Computed properties of BiTaF8 (Cmmm)

This crystal was built from SbTaF8 (C2/m; itself made from VF4 by substitution) by replacing Sb by Bi.

How was it computed?
VASP relaxed the cell in PBE+D3(BJ), with PBE PAW potentials (F, Ta_pv, Bi_d), a 520 eV cutoff, Gaussian smearing of 0.02 eV. That geometry also served for the hybrid HSE06@PBE (GPAW).

Computing times, on virtual CPUs of a shared server
Method | k-points | One run
PBE+D3(BJ) (VASP) | 6×6×4 | not given
r2SCAN+rVV10 (VASP) | 6×6×4 | not given
HSE06@PBE (GPAW) | 4×4×2 | 4.5 min on 2 CPUs
One run is the wall time to compute the 10-atom cell from scratch, at fixed geometry with those k-points, plus any analysis of its bands, orbitals and charges, which differs between methods.

A machine-learned potential finds that this structure, once disturbed, distorts and gains at least 127 meV per atom. The HSE06@PBE k-mesh misses a band edge, which was reached by a step of 0.14 eV along the PBE+D3(BJ) bands. Spin-orbit coupling is left out of the properties listed below, though the crystal holds Bi.

Where are the atoms?
The crystal is orthorhombic (Cmmm). Its primitive cell in JSON:
{"lattice_angstrom": [[2.6079, -3.6211, 0.0123], [2.6079, 3.6211, 0.0123], [-0.0347, 0.0, 7.3818]], "species": ["F", "F", "F", "F", "F", "F", "F", "F", "Bi", "Ta"], "fractional": [[0.739, 0.261, 0.0], [0.2372, 0.2372, 0.2041], [0.7628, 0.7628, 0.2041], [0.261, 0.739, 0.0], [0.6919, 0.3081, 0.5], [0.2372, 0.2372, 0.7959], [0.7628, 0.7628, 0.7959], [0.3081, 0.6919, 0.5], [0.0, 0.0, 0.5], [0.0, 0.0, 0.0]]}

What does the calculation predict?
Property | PBE+D3(BJ) | HSE06@PBE
Band gap (eV) | 3.06 | 5.01
Formation energy (eV/atom) | −2.746 | n/a
Volume per atom (Å³) | 13.94 | n/a

In PBE+D3(BJ) the gap is nearly direct; the valence edge is mainly F p; the conduction edge is mainly Ta d.

What is known of its stability?
At 0 K, the machine-learned potential PET-MAD-S 1.6+D3(BJ) finds it unstable, with imaginary vibration at the zone centre (down to 174i cm⁻¹).